Orthorhombic SnSrHfTiO6 from first principles

This crystal was derived from BaSrTi2O6 (Cm; itself made from BaTiO3 by substitution) by replacing 50% of the Ti by Hf in an ordered pattern, then replacing Ba by Sn.

Method
PBEsol: plane-wave DFT (our DFT code), gave the structure
HSE06: hybrid DFT (VASP), at the PBEsol geometry
LDA+U: plane-wave DFT (VASP; U = 3 eV on Ti d), at the PBEsol geometry

Computing times, on virtual CPUs of a shared Intel Xeon (Granite Rapids) server
Method | k-points | One run
PBEsol (our DFT code) | 4×4×6 | 23 s on 1 CPU
LDA+U (VASP) | 4×4×6 | not given
HSE06 (VASP) | 2×2×3 | not given
One run is the wall time to compute the 10-atom cell from scratch, at fixed geometry with those k-points, plus any analysis of its bands, orbitals and charges, which differs between methods.

A machine-learned potential finds that this structure, once disturbed, distorts and gains at least 12 meV per atom.

Properties
Property | PBEsol | HSE06 | LDA+U
Band gap (eV) | 1.53 | 2.70 | 1.79
Formation energy (eV/atom) | −2.870 | n/a | n/a
Volume per atom (Å³) | 13.20 | n/a | n/a
Harmonic-mean hole mass (m_e) | 0.54 | n/a | 0.55

In PBEsol the gap is indirect; the valence edge is mainly O p and Sn s; the conduction edge is mainly Ti d.

Stability
At 0 K, PBEsol finds it unstable, with imaginary vibration at the zone centre (down to 52i cm⁻¹).

Structure
The crystal is orthorhombic (Pmm2). Its primitive cell in JSON:
{"lattice_angstrom": [[3.9667, -3.9667, 0.0088], [3.9561, 3.9561, 0.0088], [-0.0094, 0.0, 4.205]], "species": ["O", "O", "O", "O", "O", "O", "Hf", "Ti", "Sr", "Sn"], "fractional": [[0.2437, 0.7451, 0.4473], [0.502, 0.002, 0.9886], [0.7603, 0.7451, 0.4473], [0.7603, 0.2589, 0.4473], [0.002, 0.502, 0.9531], [0.2437, 0.2589, 0.4473], [0.502, 0.002, 0.5187], [0.002, 0.502, 0.5362], [0.002, 0.002, 0.0457], [0.502, 0.502, 0.128]]}